Relaxed structures: InGaAs2

In InGaAs2, a fraction x of the As atoms was replaced by P. Every composition used one cell of 12 atoms with 6 of these sites, and the atoms and the lattice relaxed.

InGaP2 (Cm), relaxed in PBEsol (VASP):
{"group": "Cm", "cell": {"a": 6.925, "b": 3.998, "c": 6.954, "beta": 109.38}, "sites": [["Ga", "2a", 0.5, 0.5, 0.9998], ["In", "2a", 0.4993, 0, 0.4978], ["P", "2a", 0.3701, 0, 0.1104], ["P", "2a", 0.3806, 0.5, 0.642]]}
